Relaxed structures: Na6MnO4

In Na6MnO4, every Na atom was replaced by Li, K, Rb or Ag. Each began in the structure of Na6MnO4, and the atoms and the lattice relaxed within its symmetry.

Ag6MnO4 (P63mc), held on the lattice of Na6MnO4, spin-polarized, relaxed in PBEsol:
{"group": "P6_3mc", "cell": {"a": 7.649, "c": 5.866}, "sites": [["Ag", "6c", 0.0871, 0.5436, 0.1788], ["Ag", "6c", 0.1201, 0.2401, 0.4533], ["Mn", "2b", "1/3", "2/3", 0.769], ["O", "2b", "1/3", "2/3", 0.4709], ["O", "6c", 0.2052, 0.4104, 0.819]]}
